Zr4Zn3Al (P4/mmm)

The starting structure is a calculated one from the Alexandria database (agm005950550).

Structure relaxed by r2SCAN in our DFT code. Also run on that structure: the hybrid HSE06 (our DFT code). Relaxed separately: PBEsol (our DFT code) and the machine-learned potential SevenNet-l3i5.

Computing times, on virtual CPUs of a shared AMD EPYC server
Method | k-points | One run
r2SCAN (our DFT code) | 13×13×3 | 53 s on 1 CPU
r2SCAN (VASP) | 13×13×3 | not given
PBEsol (our DFT code) | 13×13×3 | 37 s on 1 CPU
r2SCAN+SOC (our DFT code) | 13×13×3 | 54 s on 2 CPUs
HSE06 (our DFT code) | 12×12×3 | 31 s on 8 CPUs
SevenNet-l3i5 | n/a | under 1 s on 1 CPU
One run is the wall time to compute the 8-atom cell from scratch, at fixed geometry with those k-points, plus any analysis of its bands, orbitals and charges, which differs between methods.

HSE06 tends to make a metal's bands too wide and its moments too large, so a GGA is often nearer to measurement. The density of states is a broadened average over interpolated bands, and can be 20% or more from the value at the Fermi level itself.

Tetragonal, P4/mmm (No. 123), with a = 3.124 Å, c = 15.206 Å
Al 1d (1/2, 1/2, 1/2)
Zn 1c (1/2, 1/2, 0), 2h (1/2, 1/2, 0.2450)
Zr 2g (0, 0, 0.1232), 2g (0, 0, 0.3701)

At 0 K, PBEsol finds no imaginary vibration at the zone centre.

Property | r2SCAN | HSE06 | PBEsol | SevenNet-l3i5
Formation energy (eV/atom) | −0.344 | n/a | −0.328 | −0.340
Volume per atom (Å³) | 18.55 | n/a | 18.01 | 18.80
Bulk modulus (GPa) | n/a | n/a | 112 | 105
Density of states at E_F (states/eV per atom) | 0.63 | 0.49 | 0.73 | n/a
Shear modulus (GPa) | n/a | n/a | 44 | 29
Debye temperature from elasticity (K) | n/a | n/a | 325 | 266
Highest phonon at Γ (cm⁻¹) | n/a | n/a | 296 | 312

It has no band gap in r2SCAN, and the states at the Fermi level are mainly Zr d. It has none in HSE06 either.